Relaxed structures: MnFe2

A uniaxial stress strained MnFe2 along [001]. Positive strain is tensile. Indices refer to the conventional cell of the ordered crystal (C2/m). On the cubic axes of the simpler crystal in which Mn and Fe aren't told apart, [001] is of the type <110>. The atoms and the rest of the lattice relaxed, so that the only stress is the imposed one.

MnFe2 (C2/m), spin-polarized, relaxed in PBEsol (GPAW):
{"group": "C2/m", "cell": {"a": 7.751, "b": 3.457, "c": 2.462, "beta": 107.31}, "sites": [["Fe", "4i", 0.1685, 0.5, 0.6628], ["Mn", "2a", 0, 0, 0]]}

MnFe2 (C2/m), -2.4% uniaxial strain along [001], spin-polarized, relaxed in PBEsol (GPAW):
{"group": "C2/m", "cell": {"a": 7.712, "b": 3.499, "c": 2.403, "beta": 106.81}, "sites": [["Fe", "4i", 0.1685, 0.5, 0.6635], ["Mn", "2a", 0, 0, 0]]}

MnFe2 (C2/m), -1.2% uniaxial strain along [001], spin-polarized, relaxed in PBEsol (GPAW):
{"group": "C2/m", "cell": {"a": 7.733, "b": 3.478, "c": 2.432, "beta": 107.09}, "sites": [["Fe", "4i", 0.1685, 0.5, 0.6633], ["Mn", "2a", 0, 0, 0]]}

MnFe2 (C2/m), +1.2% uniaxial strain along [001], spin-polarized, relaxed in PBEsol (GPAW):
{"group": "C2/m", "cell": {"a": 7.775, "b": 3.433, "c": 2.491, "beta": 107.53}, "sites": [["Fe", "4i", 0.1684, 0.5, 0.6623], ["Mn", "2a", 0, 0, 0]]}

MnFe2 (C2/m), +2.4% uniaxial strain along [001], spin-polarized, relaxed in PBEsol (GPAW):
{"group": "C2/m", "cell": {"a": 7.791, "b": 3.412, "c": 2.521, "beta": 107.74}, "sites": [["Fe", "4i", 0.1684, 0.5, 0.662], ["Mn", "2a", 0, 0, 0]]}

MnFe2 (C2/m), +2.4% uniaxial strain along [001], other dimensions held, spin-polarized, relaxed in PBEsol (GPAW):
{"group": "C2/m", "cell": {"a": 7.766, "b": 3.457, "c": 2.521, "beta": 107.68}, "sites": [["Fe", "4i", 0.1685, 0.5, 0.6619], ["Mn", "2a", 0, 0, 0]]}
